Tetragonal Rh4AuSn3 from first principles

Rh4AuSn3 was derived from Rh4AuIn3 (P4/mmm) by replacing In by Sn.

Method
Structure relaxed by r2SCAN in the program VASP. Relaxed separately: the machine-learned potential PET-OMat-S and BEEF-vdW (VASP).

Computing times, on virtual CPUs of a shared Intel Xeon server
Method | k-points | One run
r2SCAN (VASP) | 8×8×6 | not given
BEEF-vdW (VASP) | 8×8×6 | not given
PET-OMat-S | n/a | under 1 s on 1 CPU
PBEsol+DMFT (w2dynamics) | 8×8×6 | 5.9 min on 8 CPUs
One run is the wall time to compute the 8-atom cell from scratch, at fixed geometry with those k-points, plus any analysis of its bands, orbitals and charges, which differs between methods. DMFT's k-points and times are for primitive cells, which can have fewer atoms, and one run covers its bands and all the iterations of its loop.

BEEF-vdW is a GGA with nonlocal correlation for dispersion forces, fitted with surface chemistry in mind. The density of states is a broadened average over interpolated bands, and can be 20% or more from the value at the Fermi level itself.

Properties
Method | Formation energy (eV/atom) | Volume per atom (Å³) | Bulk modulus (GPa) | Density of states at E_F (states/eV per atom)
r2SCAN | −0.300 | 16.52 | n/a | 0.39
PET-OMat-S | −0.303 | 16.93 | 154 | n/a
BEEF-vdW | −0.312 | 17.24 | n/a | 0.45

It has no band gap in r2SCAN, and the states at the Fermi level are mainly Rh d. Dynamical mean-field theory (PBEsol+DMFT in w2dynamics; U = 4.5 eV and J = 0.67 eV on Rh d) describes the paramagnet at 600 K. Such results depend on U and J. The paramagnet is a Fermi liquid. It has a mass enhancement of 1.1 and no large unscreened d moment.

Stability
At 0 K, PET-OMat-S finds no imaginary vibration in a supercell of 32 atoms.

Structure
The crystal is tetragonal (P4/mmm). Its primitive cell in POSCAR format:
Rh4AuSn3
1.0
4.3382 0 0
0 4.3382 0
0 0 7.0205
Rh Sn Au
4 3 1
Direct
0 0.5 0.2628
0 0.5 0.7372
0.5 0 0.2628
0.5 0 0.7372
0 0 0.5
0.5 0.5 0
0.5 0.5 0.5
0 0 0